Relaxed structures: WAl5

Films of WAl5 with (10-10) faces were cut to different thicknesses. Each has the bulk's composition, and bare surfaces. Indices refer to the conventional cell of the ordered crystal (P6322). On the hexagonal axes of the simpler crystal in which Al and W aren't told apart, (10-10) is of the type {11-20}. The in-plane lattice was held at the bulk's, and all atoms relaxed.

WAl5 (P6322), relaxed in LDA (VASP):
{"group": "P6_322", "cell": {"a": 4.849, "c": 8.775}, "sites": [["Al", "2b", 0, 0, 0.25], ["Al", "2d", "1/3", "2/3", 0.75], ["Al", "6g", 0, 0.3381, 0.5], ["W", "2c", "1/3", "2/3", 0.25]]}

The (10-10) surface of WAl5 (P6322), 4.2 Å film, relaxed in LDA (VASP):
12
Lattice="4.8486 0 0 0 8.7752 0 0 0 15.8399" pbc="T T F"
Al 0 6.581 6.394
Al 1.458 0.012 6.465
Al 3.39 4.376 6.465
W 0 2.194 6.877
Al 2.424 2.194 7.841
Al 3.936 0 7.92
Al 0.912 4.388 7.92
Al 2.424 6.581 7.999
W 0 6.581 8.963
Al 0 2.194 9.446
Al 3.39 4.4 9.375
Al 1.458 8.763 9.375

The (10-10) surface of WAl5 (P6322), 8.4 Å film, relaxed in LDA (VASP):
24
Lattice="4.8486 0 0 0 8.7752 0 0 0 20.0389" pbc="T T F"
Al 1.532 0.051 6.467
Al 3.316 4.336 6.467
Al 0 6.581 6.497
W 0 2.194 6.83
Al 2.424 2.194 7.897
Al 0.843 4.406 7.854
Al 2.424 6.581 7.907
Al 4.006 8.757 7.854
Al 1.527 0.027 9.332
Al 3.322 4.361 9.332
W 0 6.581 9.278
Al 0 2.194 9.398
Al 2.424 6.581 10.641
Al 0.898 4.414 10.707
Al 3.951 8.748 10.707
W 2.424 2.194 10.761
Al 0 2.194 12.132
Al 0 6.581 12.142
Al 1.581 0.019 12.185
Al 3.267 4.369 12.185
W 2.424 6.581 13.209
Al 2.424 2.194 13.542
Al 0.892 4.439 13.572
Al 3.957 8.724 13.572

The (10-10) surface of WAl5 (P6322), 12.6 Å film, relaxed in LDA (VASP):
36
Lattice="4.8486 0 0 0 8.7752 0 0 0 24.238" pbc="T T F"
Al 1.514 0.042 6.47
Al 3.334 4.346 6.47
Al 0 6.581 6.499
W 0 2.194 6.826
Al 2.424 2.194 7.889
Al 0.843 4.407 7.865
Al 2.424 6.581 7.925
Al 4.006 8.756 7.865
Al 1.553 0.019 9.328
Al 3.295 4.368 9.328
W 0 6.581 9.314
Al 0 2.194 9.384
Al 0.846 4.4 10.701
Al 2.424 6.581 10.705
Al 4.003 8.763 10.701
W 2.424 2.194 10.752
Al 1.628 0 12.119
Al 0 2.194 12.129
Al 3.221 4.388 12.119
Al 0 6.581 12.109
Al 4.003 0.012 13.537
Al 2.424 2.194 13.533
Al 0.846 4.376 13.537
W 2.424 6.581 13.486
W 0 2.194 14.924
Al 3.295 4.407 14.91
Al 0 6.581 14.854
Al 1.553 8.756 14.91
Al 2.424 2.194 16.313
Al 2.424 6.581 16.349
Al 4.006 0.019 16.373
Al 0.843 4.368 16.373
W 0 6.581 17.412
Al 0 2.194 17.739
Al 3.334 4.43 17.768
Al 1.514 8.733 17.768
